Relaxed structures: SnGe3Te4

In SnGe3Te4, one Ge atom in 12 (site 2 of 3) was replaced by B, Al or Cu. All runs used one cell of 32 atoms, in which the atoms and the lattice relaxed.

SnGe3Te4 (Pm), relaxed in r2SCAN+rVV10:
{"group": "Pm", "cell": {"a": 7.357, "b": 4.242, "c": 7.759, "beta": 108.79}, "sites": [["Ge", "1a", 0.4964, 0, 0.4884], ["Ge", "1a", 0.9968, 0, 0.9798], ["Ge", "1b", 0.0022, 0.5, 0.4981], ["Sn", "1b", 0.5027, 0.5, 0.003], ["Te", "1a", 0.2475, 0, 0.7776], ["Te", "1a", 0.7673, 0, 0.3018], ["Te", "1b", 0.2603, 0.5, 0.2951], ["Te", "1b", 0.7689, 0.5, 0.7822]]}

SnGe3Te4 (Pm), relaxed in rVV10:
{"group": "Pm", "cell": {"a": 7.526, "b": 4.34, "c": 7.953, "beta": 108.82}, "sites": [["Ge", "1a", 0.4966, 0, 0.4878], ["Ge", "1a", 0.9972, 0, 0.9809], ["Ge", "1b", 0.0019, 0.5, 0.4963], ["Sn", "1b", 0.5026, 0.5, 0.0015], ["Te", "1a", 0.2475, 0, 0.7786], ["Te", "1a", 0.767, 0, 0.3013], ["Te", "1b", 0.2601, 0.5, 0.2956], ["Te", "1b", 0.7691, 0.5, 0.7841]]}

B substituting for Ge (site 2 of 3) in SnGe3Te4 (Pm), 1 in 12, spin-polarized, relaxed in r2SCAN+rVV10:
32
Lattice="4.8432 0 7.3903 -7.2921 8.4152 0.0175 -7.2921 -8.4152 0.0175" pbc="T T T"
Sn -10.9 -2.12 0.045
Sn -10.9 2.12 0.045
Sn -3.663 -2.128 0.054
Sn -3.663 2.128 0.054
Te -6.139 -2.117 2.244
Te -6.139 2.117 2.244
Te -5.993 -6.518 2.268
Te -2.389 -4.168 2.265
Te -2.455 0 2.258
Te -2.389 4.168 2.265
Te -5.993 6.518 2.268
Te -9.979 0 2.361
B -12.188 0 2.902
Ge -4.807 -4.231 3.666
Ge -1.18 -2.019 3.732
Ge -4.917 0 3.656
Ge -1.18 2.019 3.732
Ge -4.807 4.231 3.666
Ge -8.573 -2.128 3.759
Ge -8.573 2.128 3.759
Te -0.09 -4.221 5.742
Te -0.09 4.221 5.742
Te -3.623 -6.315 5.799
Te -3.567 -2.132 5.78
Te -7.375 0 5.806
Te -0.099 0 5.793
Te -3.567 2.132 5.78
Te -3.623 6.315 5.799
Ge -2.432 -4.261 7.246
Ge -2.432 4.261 7.246
Ge -9.728 0 7.285
Ge -2.409 0 7.273

B substituting for Ge (site 2 of 3) in SnGe3Te4 (Pm), 1 in 12, spin-polarized, relaxed in rVV10:
32
Lattice="4.9275 0 7.6232 -7.4335 8.6188 0.0275 -7.4335 -8.6188 0.0275" pbc="T T T"
Sn -11.112 -2.179 0.054
Sn -3.72 -2.187 0.056
Sn -11.112 2.179 0.054
Sn -3.72 2.187 0.056
Te -2.424 -4.251 2.348
Te -6.28 -2.17 2.331
Te -2.529 0 2.336
Te -6.28 2.17 2.331
Te -2.424 4.251 2.348
Te -6.095 -6.701 2.389
Te -6.095 6.701 2.389
Te -10.197 0 2.49
B -12.42 0 2.741
Ge -4.877 -4.303 3.8
Ge -5.054 0 3.767
Ge -4.877 4.303 3.8
Ge -8.71 -2.219 3.908
Ge -1.232 -2.043 3.867
Ge -1.232 2.043 3.867
Ge -8.71 2.219 3.908
Te -0.1 -4.328 5.929
Te -0.1 4.328 5.929
Te -3.719 -6.463 6.005
Te -3.638 -2.195 5.985
Te -7.529 0 6.018
Te -0.113 0 6.004
Te -3.638 2.195 5.985
Te -3.719 6.463 6.005
Ge -2.493 -4.364 7.485
Ge -9.952 0 7.517
Ge -2.457 0 7.522
Ge -2.493 4.364 7.485

Al substituting for Ge (site 2 of 3) in SnGe3Te4 (Pm), 1 in 12, relaxed in r2SCAN+rVV10:
32
Lattice="4.8871 0 7.3157 -7.3477 8.4612 0.0114 -7.3477 -8.4612 0.0114" pbc="T T T"
Sn -3.653 -2.117 0.025
Sn -3.653 2.117 0.025
Sn -11.025 -2.11 0.054
Sn -11.025 2.11 0.054
Te -6.168 -2.13 2.138
Te -6.168 2.13 2.138
Te -6.132 -6.396 2.232
Te -2.449 -4.224 2.206
Te -9.802 0 2.246
Te -2.464 0 2.212
Te -2.449 4.224 2.206
Te -6.132 6.396 2.232
Ge -4.902 -4.251 3.585
Ge -4.92 0 3.569
Ge -4.902 4.251 3.585
Ge -8.543 -2.127 3.656
Ge -1.225 -2.112 3.663
Al -12.219 0 3.671
Ge -8.543 2.127 3.656
Ge -1.225 2.112 3.663
Te -0.023 0 5.636
Te -3.659 -6.401 5.669
Te -0.103 -4.232 5.702
Te -3.615 -2.111 5.742
Te -7.449 0 5.703
Te -3.615 2.111 5.742
Te -0.103 4.232 5.702
Te -3.659 6.401 5.669
Ge -2.453 -4.22 7.176
Ge -9.792 0 7.184
Ge -2.414 0 7.19
Ge -2.453 4.22 7.176

Al substituting for Ge (site 2 of 3) in SnGe3Te4 (Pm), 1 in 12, relaxed in rVV10:
32
Lattice="5.0017 0 7.5039 -7.5179 8.6595 0.0103 -7.5179 -8.6595 0.0103" pbc="T T T"
Sn -11.276 -2.16 0.033
Sn -3.741 -2.167 0.013
Sn -11.276 2.16 0.033
Sn -3.741 2.167 0.013
Te -6.305 -2.169 2.209
Te -6.305 2.169 2.209
Te -6.281 -6.534 2.278
Te -2.505 -4.324 2.259
Te -10.034 0 2.301
Te -2.517 0 2.267
Te -2.505 4.324 2.259
Te -6.281 6.534 2.278
Ge -5.017 -4.338 3.671
Ge -8.742 -2.177 3.736
Ge -1.256 -2.163 3.74
Al -12.522 0 3.704
Ge -5.023 0 3.675
Ge -8.742 2.177 3.736
Ge -1.256 2.163 3.74
Ge -5.017 4.338 3.671
Te -3.732 -6.537 5.847
Te -0.026 0 5.792
Te -3.732 6.537 5.847
Te -0.1 -4.333 5.855
Te -3.696 -2.166 5.903
Te -7.62 0 5.853
Te -3.696 2.166 5.903
Te -0.1 4.333 5.855
Ge -2.506 -4.34 7.37
Ge -10.017 0 7.377
Ge -2.475 0 7.379
Ge -2.506 4.34 7.37

Cu substituting for Ge (site 2 of 3) in SnGe3Te4 (Pm), 1 in 12, relaxed in r2SCAN+rVV10:
32
Lattice="4.8702 0 7.3976 -7.283 8.4466 -0.015 -7.283 -8.4466 -0.015" pbc="T T T"
Sn -10.906 -2.097 0.04
Sn -3.654 -2.102 0.016
Sn -10.906 2.097 0.04
Sn -3.654 2.102 0.016
Te -6.106 -6.296 2.202
Te -2.414 -4.229 2.242
Te -6.082 -2.093 2.213
Te -9.677 0 2.24
Te -2.386 0 2.229
Te -6.082 2.093 2.213
Te -2.414 4.229 2.242
Te -6.106 6.296 2.202
Cu -12.161 0 2.748
Ge -4.889 -4.211 3.629
Ge -4.889 4.211 3.629
Ge -8.509 -2.093 3.672
Ge -1.189 -2.112 3.684
Ge -4.842 0 3.653
Ge -8.509 2.093 3.672
Ge -1.189 2.112 3.684
Te -0.037 0 5.73
Te -3.558 -6.364 5.79
Te -0.052 -4.234 5.787
Te -3.549 -2.125 5.81
Te -7.314 0 5.759
Te -3.549 2.125 5.81
Te -0.052 4.234 5.787
Te -3.558 6.364 5.79
Ge -2.424 -4.292 7.278
Ge -9.68 0 7.26
Ge -2.365 0 7.26
Ge -2.424 4.292 7.278

Cu substituting for Ge (site 2 of 3) in SnGe3Te4 (Pm), 1 in 12, relaxed in rVV10:
32
Lattice="4.9895 0 7.5811 -7.4601 8.6403 -0.0161 -7.4601 -8.6403 -0.0161" pbc="T T T"
Sn -11.168 -2.152 0.022
Sn -3.744 -2.151 0.006
Sn -11.168 2.152 0.022
Sn -3.744 2.151 0.006
Te -6.251 -6.448 2.265
Te -2.463 -4.324 2.299
Te -6.232 -2.144 2.271
Te -9.927 0 2.298
Te -2.444 0 2.285
Te -6.232 2.144 2.271
Te -2.463 4.324 2.299
Te -6.251 6.448 2.265
Cu -12.46 0 2.796
Ge -4.998 -4.315 3.714
Ge -4.964 0 3.729
Ge -4.998 4.315 3.714
Ge -1.215 -2.156 3.767
Ge -8.721 -2.14 3.753
Ge -8.721 2.14 3.753
Ge -1.215 2.156 3.767
Te -3.648 -6.505 5.939
Te -0.048 -4.328 5.934
Te -7.49 0 5.911
Te -0.046 0 5.893
Te -0.048 4.328 5.934
Te -3.648 6.505 5.939
Te -3.633 -2.177 5.97
Te -3.633 2.177 5.97
Ge -9.923 0 7.428
Ge -2.48 -4.394 7.461
Ge -2.431 0 7.456
Ge -2.48 4.394 7.461
